Tetragonal BiAsS4 from first principles

This crystal was modelled from InAsS4 (I-4) by replacing In by Bi.

Our DFT code relaxed the cell in PBEsol, with our DFT code's soft PAW datasets, plane waves to 420 eV, Gaussian smearing of 0.02 eV. A copy was also relaxed with SCAN+rVV10 (VASP) and LDA (GPAW).

Computing times, on virtual CPUs of a shared AMD EPYC server
Method | k-points | One run
PBEsol (our DFT code) | 7×7×7 | 42 s on 1 CPU
LDA (GPAW) | 7×7×7 | not given
SCAN+rVV10 (VASP) | 7×7×7 | not given
RPA@r2SCAN (VASP) | n/a | not given
One run is the wall time to compute the 6-atom cell from scratch, at fixed geometry with those k-points, plus any analysis of its bands, orbitals and charges, which differs between methods. The RPA's time for a cell covers about twenty starts of its program, on the primitive cell and several k-meshes, which count as one run.

The cell's proportions changed by 46% as it relaxed. A machine-learned potential finds that this structure, once disturbed, distorts and gains at least 47 meV per atom. Spin-orbit coupling is left out of the properties listed below, though the crystal holds Bi. The formation energy's elemental references include the S8 molecule. SCAN+rVV10 is the meta-GGA SCAN with nonlocal correlation for dispersion forces. SCAN+rVV10 typically makes a semiconductor's gap 0.8 eV too narrow.

The crystal is tetragonal (I-4). Its primitive cell in fractional coordinates:
a, b, c = 5.745, 5.745, 5.745 Å; α, β, γ = 112.38°, 112.38°, 103.8°
S 0.2391 0.6434 0.0847
S 0.3566 0.4413 0.5957
S 0.5587 0.1544 0.9153
S 0.8456 0.7609 0.4043
As 0.25 0.75 0.5
Bi 0 0 0

Property | PBEsol | SCAN+rVV10 | LDA
Band gap (eV) | 0.49 | 0.65 | 0.32
Formation energy (eV/atom) | −0.057 | −0.089 | −0.125
Volume per atom (Å³) | 24.15 | 26.26 | 22.99
Harmonic-mean electron mass (m_e) | 0.573 | 0.616 | n/a
Harmonic-mean hole mass (m_e) | 0.79 | 0.64 | 0.69

In PBEsol the gap is indirect; the valence edge is mainly S p; the conduction edge is mainly Bi p and S p. r2SCAN in the program VASP has no result, as it relaxes the crystal to another structure. The hybrid HSE06 in our DFT code has no result, as it relaxes the crystal to another structure. The cohesive energies that follow leave out zero-point motion and spin-orbit coupling. Auxiliary-field quantum Monte Carlo (AFQMC, in our DFT code with VASP) gives a cohesive energy of 2.98 ± 0.09 eV/atom at the PBEsol geometry, while PBEsol gives 3.34, r2SCAN gives 2.88, Hartree-Fock gives 0.75 and the RPA on Hartree-Fock's orbitals gives 2.43.

At 0 K, PBEsol finds it unstable against strain, though local-orbital PBEsol in the program CP2K finds no imaginary vibration at the zone centre. The RPA's numerical error is about 5 meV per atom in a crystal with a clear gap and 15 in one without, or at times three times that, so it doesn't resolve smaller differences. In RPA@r2SCAN (VASP), at the PBEsol geometry and so with some strain energy, this crystal's formation energy from the elements is −0.159 eV/atom.